Relaxed structures: MoO3

The amount of As in MoO3 was varied, by putting it in place of one Mo atom in cells of 32 and 16 atoms. In each cell the atoms and the lattice relaxed.

As substituting for Mo in MoO3 (Pnma), 12.5% As, spin-polarized, relaxed in r2SCAN+rVV10:
32
Lattice="-0.024 3.673 3.879 -0.024 -3.673 3.879 13.7558 0 -0.0959" pbc="T T T"
Mo 8.331 0.918 1.614
O 12.526 -0.964 1.774
O 5.989 0.918 1.848
O 7.8 -0.923 1.894
O 9.983 0.918 1.878
O 3.759 -0.858 1.991
O 1.201 0.918 2.058
Mo 5.417 -0.911 2.157
Mo 12.341 -0.908 3.493
Mo 12.341 2.745 3.493
O 10.689 -1.083 3.706
O 10.689 2.92 3.706
O 8.162 -2.755 3.751
O 8.014 0.918 3.75
O 12.78 0.918 3.765
O 2.845 -2.755 3.875
O 13.002 -2.755 3.863
O 0.823 -0.975 3.928
O 5.64 -0.906 3.891
O 5.64 2.743 3.891
O 0.823 2.812 3.928
O 3.115 0.918 4.017
Mo 1.455 0.918 4.115
As 1.144 -2.755 4.253
Mo 8.312 0.918 5.469
O 9.98 0.918 5.536
O 12.502 -0.873 5.653
O 7.776 -0.914 5.773
O 5.909 0.918 5.766
O 3.735 -0.979 5.87
O 1.209 0.918 5.851
Mo 5.393 -0.926 6.036

As substituting for Mo in MoO3 (Pnma), 12.5% As, spin-polarized, relaxed in rVV10:
32
Lattice="-0.0139 3.712 3.9287 -0.0139 -3.712 3.9287 14.0338 0 -0.0596" pbc="T T T"
Mo 8.509 0.928 1.662
O 12.779 -0.986 1.823
O 7.966 -0.931 1.946
O 6.085 0.928 1.908
O 10.186 0.928 1.903
O 3.841 -0.913 2.057
O 1.256 0.928 2.061
Mo 5.523 -0.925 2.215
Mo 12.594 -0.924 3.565
Mo 12.594 2.78 3.565
O 8.328 -2.784 3.83
O 10.917 -1.077 3.779
O 8.201 0.928 3.827
O 13.048 0.928 3.819
O 10.917 2.933 3.779
O 13.26 -2.784 3.943
O 0.846 -0.967 3.95
O 0.846 2.823 3.95
O 2.955 -2.784 3.987
O 5.754 -0.915 3.973
O 5.754 2.771 3.973
O 3.178 0.928 4.057
Mo 1.494 0.928 4.16
As 1.231 -2.784 4.264
Mo 8.495 0.928 5.569
O 10.185 0.928 5.647
O 12.766 -0.87 5.751
O 7.952 -0.925 5.875
O 1.249 0.928 5.919
O 6.052 0.928 5.874
O 3.827 -0.943 5.986
Mo 5.509 -0.931 6.144

As substituting for Mo in MoO3 (Pnma), 25% As, spin-polarized, relaxed in r2SCAN+rVV10:
16
Lattice="0 3.6605 0 -0.0727 0 3.9165 13.4926 0 -0.3187" pbc="T T T"
O 12.8 0.915 -0.202
O 0.8 2.745 0.189
As 1.248 0.915 0.483
Mo 8.17 0.915 1.436
O 9.829 0.915 1.645
O 12.249 2.745 1.639
O 5.814 0.915 1.701
O 7.63 2.745 1.74
O 3.606 2.745 1.795
Mo 5.26 2.745 2.004
O 1.18 0.915 2.155
Mo 12.111 2.745 3.346
O 7.916 0.915 3.621
O 10.45 2.745 3.61
O 5.447 2.745 3.738
O 2.777 0.915 3.799

As substituting for Mo in MoO3 (Pnma), 25% As, spin-polarized, relaxed in rVV10:
16
Lattice="0 3.6975 0 -0.0772 0 3.9818 13.7851 0 -0.3343" pbc="T T T"
O 13.044 0.924 -0.199
O 0.822 2.773 0.187
As 1.355 0.924 0.489
Mo 8.336 0.924 1.446
O 5.92 0.924 1.718
O 10.016 0.924 1.659
O 12.512 2.773 1.685
O 3.682 2.773 1.813
O 7.78 2.773 1.758
Mo 5.359 2.773 2.029
O 1.23 0.924 2.197
Mo 12.358 2.773 3.416
O 8.077 0.924 3.675
O 10.673 2.773 3.664
O 2.881 0.924 3.844
O 5.541 2.773 3.783
